Computed properties of Zr2Pd7 (C2/m)

Zr2Pd7 was built from Zr2Ni7 (C2/m) by replacing Ni by Pd.

PBEsol: plane-wave DFT (VASP), gave the structure
MACE-MPA-0: machine-learned potential, relaxed for itself

Computing times, on virtual CPUs of a shared Intel Xeon server
Method | k-points | One run
PBEsol (VASP) | 9×9×6 | 3.1 min on 4 CPUs
r2SCAN (VASP) | 9×9×6 | 3.2 min on 12 CPUs
MACE-MPA-0 | n/a | under 1 s on 1 CPU
One run is the wall time to compute the 9-atom cell from scratch, at fixed geometry with those k-points, plus any analysis of its bands, orbitals and charges, which differs between methods.

A machine-learned potential finds that this structure, once disturbed, distorts and gains at least 86 meV per atom. The relaxed crystal lies within 0.1 Å of the higher symmetry Fmmm. In a test of crystals so near a higher symmetry, about one in twenty had stopped over 1 meV per atom short of its minimum. The density of states is a broadened average over interpolated bands, and can be 20% or more from the value at the Fermi level itself.

{"space_group": "C2/m (No. 12)", "abc_angstrom": [4.942, 9.088, 6.896], "angles": [90, 110.54, 90], "sites": [["Pd", "2a", 0, 0, 0], ["Pd", "4e", 0.25, 0.25, 0], ["Pd", "8j", 0.1746, 0.1516, 0.3559], ["Zr", "4i", 0.6348, 0, 0.2742]]}

At 0 K, MACE-MPA-0 finds it unstable, with imaginary vibration at the zone centre (down to 89i cm⁻¹).

Method | Formation energy (eV/atom) | Volume per atom (Å³) | Bulk modulus (GPa) | Density of states at E_F (states/eV per atom)
PBEsol | −0.575 | 16.11 | n/a | 0.57
MACE-MPA-0 | −0.568 | 17.02 | 160 | n/a

It has no band gap in PBEsol, and the states at the Fermi level are mainly Pd d and Zr d.